Relaxed structures: PdAl

Superlattices of PdAl and PdGa were built with (001) interfaces. Each has n planes of Al and then n of Ga, and n was varied. Each stands free: its atoms and lattice relaxed, so the two kinds of layer share one in-plane lattice. The two pure crystals are given unstrained, in the same structure.

PdAl (Pm-3m), relaxed in TM (VASP):
{"group": "Pm-3m", "cell": {"a": 3.044}, "sites": [["Al", "1b", 0.5, 0.5, 0.5], ["Pd", "1a", 0, 0, 0]]}

PdAl (Pm-3m), relaxed in MS2 (VASP):
{"group": "Pm-3m", "cell": {"a": 3.047}, "sites": [["Al", "1b", 0.5, 0.5, 0.5], ["Pd", "1a", 0, 0, 0]]}

PdAl (Pm-3m), relaxed in rev-vdW-DF2 (CP2K):
{"group": "Pm-3m", "cell": {"a": 3.071}, "sites": [["Al", "1b", 0.5, 0.5, 0.5], ["Pd", "1a", 0, 0, 0]]}

Pd2AlGa (P4/mmm), 1 + 1 superlattice, relaxed in r2SCAN (our DFT code):
{"group": "P4/mmm", "cell": {"a": 3.071, "c": 6.08}, "sites": [["Al", "1d", 0.5, 0.5, 0.5], ["Ga", "1c", 0.5, 0.5, 0], ["Pd", "2g", 0, 0, 0.2539]]}

Pd2AlGa (P4/mmm), 1 + 1 superlattice, relaxed in PBEsol (our DFT code):
{"group": "P4/mmm", "cell": {"a": 3.061, "c": 6.062}, "sites": [["Al", "1d", 0.5, 0.5, 0.5], ["Ga", "1c", 0.5, 0.5, 0], ["Pd", "2g", 0, 0, 0.2542]]}

Pd2AlGa (P4/mmm), 1 + 1 superlattice, relaxed in LDA (VASP):
{"group": "P4/mmm", "cell": {"a": 3.039, "c": 6.013}, "sites": [["Al", "1d", 0.5, 0.5, 0.5], ["Ga", "1c", 0.5, 0.5, 0], ["Pd", "2g", 0, 0, 0.2536]]}

Pd2AlGa (P4/mmm), 1 + 1 superlattice, relaxed in TM (VASP):
{"group": "P4/mmm", "cell": {"a": 3.06, "c": 6.094}, "sites": [["Al", "1d", 0.5, 0.5, 0.5], ["Ga", "1c", 0.5, 0.5, 0], ["Pd", "2g", 0, 0, 0.2539]]}

Pd2AlGa (P4/mmm), 1 + 1 superlattice, relaxed in HSE06 (our DFT code):
{"group": "P4/mmm", "cell": {"a": 3.069, "c": 6.104}, "sites": [["Al", "1d", 0.5, 0.5, 0.5], ["Ga", "1c", 0.5, 0.5, 0], ["Pd", "2g", 0, 0, 0.2546]]}

Pd2AlGa (P4/mmm), 1 + 1 superlattice, relaxed in rev-vdW-DF2 (CP2K):
{"group": "P4/mmm", "cell": {"a": 3.078, "c": 6.226}, "sites": [["Al", "1d", 0.5, 0.5, 0.5], ["Ga", "1c", 0.5, 0.5, 0], ["Pd", "2g", 0, 0, 0.2581]]}

Pd2AlGa (P4/mmm), 2 + 2 superlattice, relaxed in r2SCAN (our DFT code):
{"group": "P4/mmm", "cell": {"a": 3.06, "c": 12.278}, "sites": [["Al", "2h", 0.5, 0.5, 0.3762], ["Ga", "2h", 0.5, 0.5, 0.1259], ["Pd", "1a", 0, 0, 0], ["Pd", "1b", 0, 0, 0.5], ["Pd", "2g", 0, 0, 0.2544]]}

Pd2AlGa (P4/mmm), 2 + 2 superlattice, relaxed in PBEsol (our DFT code):
{"group": "P4/mmm", "cell": {"a": 3.052, "c": 12.215}, "sites": [["Al", "2h", 0.5, 0.5, 0.3759], ["Ga", "2h", 0.5, 0.5, 0.1257], ["Pd", "1a", 0, 0, 0], ["Pd", "1b", 0, 0, 0.5], ["Pd", "2g", 0, 0, 0.2543]]}

Pd2AlGa (P4/mmm), 2 + 2 superlattice, relaxed in LDA (VASP):
{"group": "P4/mmm", "cell": {"a": 3.032, "c": 12.099}, "sites": [["Al", "2h", 0.5, 0.5, 0.3756], ["Ga", "2h", 0.5, 0.5, 0.1255], ["Pd", "1a", 0, 0, 0], ["Pd", "1b", 0, 0, 0.5], ["Pd", "2g", 0, 0, 0.2538]]}

Pd2AlGa (P4/mmm), 2 + 2 superlattice, relaxed in HSE06 (our DFT code):
{"group": "P4/mmm", "cell": {"a": 3.073, "c": 12.217}, "sites": [["Al", "2h", 0.5, 0.5, 0.3762], ["Ga", "2h", 0.5, 0.5, 0.1263], ["Pd", "1a", 0, 0, 0], ["Pd", "1b", 0, 0, 0.5], ["Pd", "2g", 0, 0, 0.2551]]}

Pd2AlGa (P4/mmm), 3 + 3 superlattice, relaxed in r2SCAN (our DFT code):
{"group": "P4/mmm", "cell": {"a": 3.044, "c": 18.631}, "sites": [["Al", "1d", 0.5, 0.5, 0.5], ["Al", "2h", 0.5, 0.5, 0.3354], ["Ga", "1c", 0.5, 0.5, 0], ["Ga", "2h", 0.5, 0.5, 0.1687], ["Pd", "2g", 0, 0, 0.0848], ["Pd", "2g", 0, 0, 0.2542], ["Pd", "2g", 0, 0, 0.4177]]}

Pd2AlGa (P4/mmm), 3 + 3 superlattice, relaxed in PBEsol (our DFT code):
{"group": "P4/mmm", "cell": {"a": 3.04, "c": 18.476}, "sites": [["Al", "1d", 0.5, 0.5, 0.5], ["Al", "2h", 0.5, 0.5, 0.3349], ["Ga", "1c", 0.5, 0.5, 0], ["Ga", "2h", 0.5, 0.5, 0.1682], ["Pd", "2g", 0, 0, 0.0846], ["Pd", "2g", 0, 0, 0.2536], ["Pd", "2g", 0, 0, 0.4175]]}

Pd2AlGa (P4/mmm), 3 + 3 superlattice, relaxed in LDA (VASP):
{"group": "P4/mmm", "cell": {"a": 3.019, "c": 18.315}, "sites": [["Al", "1d", 0.5, 0.5, 0.5], ["Al", "2h", 0.5, 0.5, 0.3345], ["Ga", "1c", 0.5, 0.5, 0], ["Ga", "2h", 0.5, 0.5, 0.1678], ["Pd", "2g", 0, 0, 0.0845], ["Pd", "2g", 0, 0, 0.2531], ["Pd", "2g", 0, 0, 0.4174]]}

Pd2AlGa (P4/mmm), 3 + 3 superlattice, relaxed in HSE06 (our DFT code):
{"group": "P4/mmm", "cell": {"a": 3.044, "c": 18.689}, "sites": [["Al", "1d", 0.5, 0.5, 0.5], ["Al", "2h", 0.5, 0.5, 0.3357], ["Ga", "1c", 0.5, 0.5, 0], ["Ga", "2h", 0.5, 0.5, 0.169], ["Pd", "2g", 0, 0, 0.085], ["Pd", "2g", 0, 0, 0.2548], ["Pd", "2g", 0, 0, 0.4179]]}

PdGa (Pm-3m), relaxed in r2SCAN (our DFT code):
{"group": "Pm-3m", "cell": {"a": 3.078}, "sites": [["Ga", "1b", 0.5, 0.5, 0.5], ["Pd", "1a", 0, 0, 0]]}

PdGa (Pm-3m), relaxed in PBEsol (our DFT code):
{"group": "Pm-3m", "cell": {"a": 3.064}, "sites": [["Ga", "1b", 0.5, 0.5, 0.5], ["Pd", "1a", 0, 0, 0]]}

PdGa (Pm-3m), relaxed in LDA (VASP):
{"group": "Pm-3m", "cell": {"a": 3.038}, "sites": [["Ga", "1b", 0.5, 0.5, 0.5], ["Pd", "1a", 0, 0, 0]]}

PdGa (Pm-3m), relaxed in TM (VASP):
{"group": "Pm-3m", "cell": {"a": 3.074}, "sites": [["Ga", "1b", 0.5, 0.5, 0.5], ["Pd", "1a", 0, 0, 0]]}

PdGa (Pm-3m), relaxed in MS2 (VASP):
{"group": "Pm-3m", "cell": {"a": 3.074}, "sites": [["Ga", "1b", 0.5, 0.5, 0.5], ["Pd", "1a", 0, 0, 0]]}

PdGa (Pm-3m), relaxed in HSE06 (our DFT code):
{"group": "Pm-3m", "cell": {"a": 3.084}, "sites": [["Ga", "1b", 0.5, 0.5, 0.5], ["Pd", "1a", 0, 0, 0]]}

PdGa (Pm-3m), relaxed in rev-vdW-DF2 (CP2K):
{"group": "Pm-3m", "cell": {"a": 3.107}, "sites": [["Ga", "1b", 0.5, 0.5, 0.5], ["Pd", "1a", 0, 0, 0]]}
